Magnetic moments of CoSO4 (Pnma)

The starting structure is Materials Project mp-19379.

Method
VASP relaxed the atoms and the lattice in PBE+U, with PBE PAW potentials (O, S, Co), a 520 eV cutoff, Gaussian smearing of 0.05 eV, U = 3.32 eV on Co d and 3×4×5 k-points along the computed cell's own vectors. r2SCAN was run once at that geometry, with no U, from the same starting spins. The spins are collinear and spin–orbit coupling is left out, so no moment has an orbital part. An atom's moment is the part within a sphere round it, so the atoms' moments needn't add up to the cell's. In a test, such moments on V to Ni lay typically 0.2 to 0.4 μB from measured ordered moments. In a test, a search of spin orders like the one below ended with antiparallel spins for three in four known antiferromagnets, and with parallel ones for seven in eight ferromagnets.

Computing times, on virtual CPUs of a shared Intel Xeon server
Method | k-points | Work | Runs | Total CPU time
PBE+U (VASP) | 3×4×5 | 1 cell of 24 atoms, relaxed | 6 | 5.8 h
r2SCAN (VASP) | 3×4×5 | 1 cell of 24 atoms, fixed geometry | 1 | 69 min
A total includes any relaxation, mostly from another method's geometry, and further runs for band edges, spin states, other properties or references, whose cells and meshes can differ.

The PBE+U formation energy is against the pure elements, each relaxed by the same method but with no U on Co. It includes the fitted corrections of Wang et al. (2021) that the Materials Project uses: −0.687 eV for each O and −1.638 eV for each Co. In a test on known compounds, such values lay typically 0.05 eV per atom from measured enthalpies, and over 0.18 in one case of ten. It doesn't show whether the crystal is stable against other compounds.

Structure
The crystal is orthorhombic (Pnma). Its 24-atom cell in POSCAR format:
CoSO4
1.0
8.6725 0 0
0 6.7877 0
0 0 4.8165
O S Co
16 4 4
Direct
0.877 0.25 0.7671
0.6252 0.5678 0.8348
0.8527 0.75 0.9597
0.6252 0.9322 0.8348
0.123 0.75 0.2329
0.623 0.75 0.2671
0.8748 0.0678 0.3348
0.3748 0.0678 0.1652
0.3527 0.75 0.5403
0.1252 0.5678 0.6652
0.377 0.25 0.7329
0.8748 0.4322 0.3348
0.3748 0.4322 0.1652
0.6473 0.25 0.4597
0.1252 0.9322 0.6652
0.1473 0.25 0.0403
0.6778 0.75 0.9727
0.1778 0.75 0.5273
0.3222 0.25 0.0273
0.8222 0.25 0.4727
0.5 0 0.5
0 0 0
0 0.5 0
0.5 0.5 0.5

Spin moments in μB, in the same order of atoms:
PBE+U: −0.04 0.02 −0.04 0.02 −0.04 0.04 −0.02 0.02 0.04 −0.02 0.04 −0.02 0.02 0.04 −0.02 −0.04 0.01 −0.01 0.01 −0.01 2.76 −2.76 −2.76 2.76
r2SCAN: −0.05 0.03 −0.05 0.03 −0.05 0.05 −0.03 0.03 0.05 −0.03 0.05 −0.03 0.03 0.05 −0.03 −0.05 0.01 −0.01 0.01 −0.01 2.73 −2.73 −2.73 2.73

Results
Property | Method and value
Net spin moment of the 24-atom cell | PBE+U gives 0.00 μB, r2SCAN gives 0.00 μB
Formation energy | PBE+U gives −1.747 eV/atom
Volume | PBE+U gives 11.81 Å³ per atom

In PBE+U the state given has antiparallel spins that cancel, and a gap at the computed k-points. Its spins started with sizes of 4 μB on Co. The crystal was first relaxed from a start with parallel spins, and two other patterns of signs were then tried at that geometry. The lower lay 5 meV per atom of Co below the first state, so it was relaxed in its turn and is the one given. The first had parallel spins, with a net moment of 12.00 μB for this cell. So small a difference leaves the true order open. The relaxation kept the symmetry of the atoms and their starting spins. Any distortions of under 0.02 Å were then averaged out.

Experiment
The measured lattice constant a is 8.624 Å (Crystallography Open Database entry 1528825, 1958), while PBE+U gives 8.673 Å. The measured lattice constant b is 6.715 Å (Crystallography Open Database entry 1528825, 1958), while PBE+U gives 6.788 Å. The measured lattice constant c is 4.744 Å (Crystallography Open Database entry 1528825, 1958), while PBE+U gives 4.816 Å. The measured ordered moment of Co is 3.22 μB at 4 K (Brown et al., 1963; it includes the orbital moment), while PBE+U gives 2.76 μB.